Relaxed structures: Hf4NbZn5

One point defect at a time was put into Hf4NbZn5: Nb-on-Zn antisite (site 2 of 3); Zn vacancy (site 3 of 3); Hf vacancy (next to 5 Hf, 1 Nb and 8 Zn). The perfect cell has 40 atoms. Its lattice was held, and the atoms relaxed.

Hf4NbZn5 (P4/mmm), relaxed in PBEsol:
{"group": "P4/mmm", "cell": {"a": 3.334, "c": 15.261}, "sites": [["Hf", "2g", 0, 0, 0.1907], ["Hf", "2g", 0, 0, 0.3968], ["Nb", "1a", 0, 0, 0], ["Zn", "1d", 0.5, 0.5, 0.5], ["Zn", "2h", 0.5, 0.5, 0.0912], ["Zn", "2h", 0.5, 0.5, 0.2933]]}

A neutral Nb-on-Zn antisite (site 2 of 3) in Hf4NbZn5 (P4/mmm), 40-atom cell, relaxed in r2SCAN:
{"group": "I4mm", "cell": {"a": 6.647, "c": 31.356}, "sites": [["Hf", "8c", 0.2485, 0.2485, 0.8475], ["Hf", "8c", 0.2489, 0.2489, 0.45], ["Hf", "8c", 0.2494, 0.2494, 0.6524], ["Hf", "8c", 0.2497, 0.2497, 0.0514], ["Nb", "2a", 0, 0, 0.296], ["Nb", "8c", 0.2479, 0.2479, 0.249], ["Zn", "2a", 0, 0, 0.0002], ["Zn", "2a", 0, 0, 0.1021], ["Zn", "2a", 0, 0, 0.2018], ["Zn", "2a", 0, 0, 0.3969], ["Zn", "2a", 0, 0, 0.5011], ["Zn", "2a", 0, 0, 0.6017], ["Zn", "2a", 0, 0, 0.7032], ["Zn", "2a", 0, 0, 0.7952], ["Zn", "2a", 0, 0, 0.8996], ["Zn", "4b", 0, 0.5, 0.0006], ["Zn", "4b", 0, 0.5, 0.1021], ["Zn", "4b", 0, 0.5, 0.2019], ["Zn", "4b", 0, 0.5, 0.2964], ["Zn", "4b", 0, 0.5, 0.3994]]}

A neutral Nb-on-Zn antisite (site 2 of 3) in Hf4NbZn5 (P4/mmm), 40-atom cell, relaxed in PBEsol:
{"group": "I4mm", "cell": {"a": 6.668, "c": 30.521}, "sites": [["Hf", "8c", 0.248, 0.248, 0.8471], ["Hf", "8c", 0.2489, 0.2489, 0.4498], ["Hf", "8c", 0.2493, 0.2493, 0.6528], ["Hf", "8c", 0.2496, 0.2496, 0.0515], ["Nb", "2a", 0, 0, 0.2959], ["Nb", "8c", 0.2467, 0.2467, 0.2492], ["Zn", "2a", 0, 0, 0.0001], ["Zn", "2a", 0, 0, 0.1025], ["Zn", "2a", 0, 0, 0.2014], ["Zn", "2a", 0, 0, 0.3969], ["Zn", "2a", 0, 0, 0.5011], ["Zn", "2a", 0, 0, 0.602], ["Zn", "2a", 0, 0, 0.7038], ["Zn", "2a", 0, 0, 0.7944], ["Zn", "2a", 0, 0, 0.8995], ["Zn", "4b", 0, 0.5, 0.0006], ["Zn", "4b", 0, 0.5, 0.1023], ["Zn", "4b", 0, 0.5, 0.2025], ["Zn", "4b", 0, 0.5, 0.2959], ["Zn", "4b", 0, 0.5, 0.3991]]}

A neutral Zn vacancy (site 3 of 3) in Hf4NbZn5 (P4/mmm), 40-atom cell, relaxed in r2SCAN:
{"group": "I4mm", "cell": {"a": 6.647, "c": 31.356}, "sites": [["Hf", "8c", 0.2423, 0.2423, 0.3476], ["Hf", "8c", 0.2433, 0.2433, 0.4472], ["Hf", "8c", 0.2491, 0.2491, 0.0506], ["Hf", "8c", 0.2496, 0.2496, 0.6539], ["Nb", "8c", 0.2496, 0.2496, 0.7507], ["Zn", "2a", 0, 0, 0.1029], ["Zn", "2a", 0, 0, 0.204], ["Zn", "2a", 0, 0, 0.2963], ["Zn", "2a", 0, 0, 0.4996], ["Zn", "2a", 0, 0, 0.6021], ["Zn", "2a", 0, 0, 0.7042], ["Zn", "2a", 0, 0, 0.7993], ["Zn", "2a", 0, 0, 0.8968], ["Zn", "2a", 0, 0, 0.9973], ["Zn", "4b", 0, 0.5, 0.1026], ["Zn", "4b", 0, 0.5, 0.204], ["Zn", "4b", 0, 0.5, 0.2976], ["Zn", "4b", 0, 0.5, 0.3972], ["Zn", "4b", 0, 0.5, 0.499]]}

A neutral Zn vacancy (site 3 of 3) in Hf4NbZn5 (P4/mmm), 40-atom cell, relaxed in PBEsol:
{"group": "I4mm", "cell": {"a": 6.668, "c": 30.521}, "sites": [["Hf", "8c", 0.2416, 0.2416, 0.3469], ["Hf", "8c", 0.2421, 0.2421, 0.4469], ["Hf", "8c", 0.2484, 0.2484, 0.0508], ["Hf", "8c", 0.2492, 0.2492, 0.6546], ["Nb", "8c", 0.2488, 0.2488, 0.7508], ["Zn", "2a", 0, 0, 0.1036], ["Zn", "2a", 0, 0, 0.2047], ["Zn", "2a", 0, 0, 0.2946], ["Zn", "2a", 0, 0, 0.5006], ["Zn", "2a", 0, 0, 0.6023], ["Zn", "2a", 0, 0, 0.7049], ["Zn", "2a", 0, 0, 0.7992], ["Zn", "2a", 0, 0, 0.8965], ["Zn", "2a", 0, 0, 0.9966], ["Zn", "4b", 0, 0.5, 0.1031], ["Zn", "4b", 0, 0.5, 0.2048], ["Zn", "4b", 0, 0.5, 0.2968], ["Zn", "4b", 0, 0.5, 0.3967], ["Zn", "4b", 0, 0.5, 0.4989]]}

A neutral Hf vacancy (next to 5 Hf, 1 Nb and 8 Zn) in Hf4NbZn5 (P4/mmm), 40-atom cell, relaxed in r2SCAN:
{"group": "I4mm", "cell": {"a": 6.647, "c": 31.356}, "sites": [["Hf", "2a", 0, 0, 0.1993], ["Hf", "2a", 0, 0, 0.3], ["Hf", "2a", 0, 0, 0.4039], ["Hf", "2a", 0, 0, 0.5968], ["Hf", "2a", 0, 0, 0.6952], ["Hf", "2a", 0, 0, 0.8014], ["Hf", "2a", 0, 0, 0.9036], ["Hf", "4b", 0, 0.5, 0.0969], ["Hf", "4b", 0, 0.5, 0.197], ["Hf", "4b", 0, 0.5, 0.3007], ["Hf", "4b", 0, 0.5, 0.4038], ["Nb", "2a", 0, 0, 0.5048], ["Nb", "2a", 0, 0, 0.9974], ["Nb", "4b", 0, 0.5, 0.002], ["Zn", "8c", 0.2282, 0.2282, 0.0504], ["Zn", "8c", 0.2308, 0.2308, 0.1444], ["Zn", "8c", 0.2458, 0.2458, 0.749], ["Zn", "8c", 0.2459, 0.2459, 0.4543], ["Zn", "8c", 0.2484, 0.2484, 0.3524]]}

A neutral Hf vacancy (next to 5 Hf, 1 Nb and 8 Zn) in Hf4NbZn5 (P4/mmm), 40-atom cell, relaxed in PBEsol:
{"group": "I4mm", "cell": {"a": 6.668, "c": 30.521}, "sites": [["Hf", "2a", 0, 0, 0.1991], ["Hf", "2a", 0, 0, 0.3003], ["Hf", "2a", 0, 0, 0.4049], ["Hf", "2a", 0, 0, 0.5964], ["Hf", "2a", 0, 0, 0.6949], ["Hf", "2a", 0, 0, 0.8018], ["Hf", "2a", 0, 0, 0.9043], ["Hf", "4b", 0, 0.5, 0.0958], ["Hf", "4b", 0, 0.5, 0.1966], ["Hf", "4b", 0, 0.5, 0.3009], ["Hf", "4b", 0, 0.5, 0.4046], ["Nb", "2a", 0, 0, 0.5045], ["Nb", "2a", 0, 0, 0.9983], ["Nb", "4b", 0, 0.5, 0.0017], ["Zn", "8c", 0.2299, 0.2299, 0.1438], ["Zn", "8c", 0.2314, 0.2314, 0.0493], ["Zn", "8c", 0.246, 0.246, 0.749], ["Zn", "8c", 0.2472, 0.2472, 0.4552], ["Zn", "8c", 0.2482, 0.2482, 0.353]]}
